Magnetic moments of CaNi4Sn2 (I4/mcm)

The starting structure is Materials Project mp-510484.

VASP relaxed the atoms and the lattice in PBE, with PBE PAW potentials (Ca_pv, Ni_pv, Sn_d), a 520 eV cutoff, Gaussian smearing of 0.1 eV and 5×5×5 k-points along the computed cell's own vectors. The spins are collinear and spin–orbit coupling is left out, so no moment has an orbital part. An atom's moment is the part within a sphere round it, so the atoms' moments needn't add up to the cell's.

Computing times, on virtual CPUs of a shared Intel Xeon server
Method | k-points | Work | Runs | Total CPU time
PBE (VASP) | 5×5×5 | 1 cell of 14 atoms, relaxed | 5 | 5.1 h
A total includes any relaxation, mostly from another method's geometry, and further runs for band edges, spin states, other properties or references, whose cells and meshes can differ.

The PBE formation energy is against the pure elements, each relaxed by the same method, and has no fitted corrections. In a test on known compounds, such values lay typically 0.05 eV per atom from measured enthalpies, and over 0.18 in one case of ten. It doesn't show whether the crystal is stable against other compounds.

Property | Method and value
Net spin moment of the 14-atom cell | PBE gives 0.00 μB
Formation energy | PBE gives −0.339 eV/atom
Volume | PBE gives 16.63 Å³ per atom

In PBE the state given has no atom with a moment of 0.1 μB or more, and no gap or one of under 0.1 eV. Its spins started with sizes of 1.5 μB on Ni. The crystal was first relaxed from a start with parallel spins, and two other patterns of signs were then tried at that geometry. Both ended with much the same moments as the first. An order that wasn't tried may lie lower. The relaxation kept the symmetry of the atoms and their starting spins. Any distortions of under 0.02 Å were then averaged out.

The crystal is tetragonal (I4/mcm). Its 14-atom cell in extended XYZ format, in Å:
14
Lattice="-3.8442 3.8442 3.9378 3.8442 -3.8442 3.9378 3.8442 3.8442 -3.9378" pbc="T T T"
Ca 0 0 5.907
Ca 0 0 1.969
Ni -1.079 4.923 2.634
Ni 2.766 -1.079 2.634
Ni 4.923 1.079 2.634
Ni 1.079 4.923 1.303
Ni -1.079 2.766 1.303
Ni 1.079 2.766 2.634
Ni 2.766 1.079 1.303
Ni 4.923 -1.079 1.303
Sn 2.629 1.215 3.938
Sn -1.215 2.629 3.938
Sn 5.059 1.215 0
Sn 1.215 2.629 0

Spin moments in μB, in the same order of atoms:
PBE: 0.00 0.00 0.00 0.00 0.00 0.00 0.00 0.00 0.00 0.00 0.00 0.00 0.00 0.00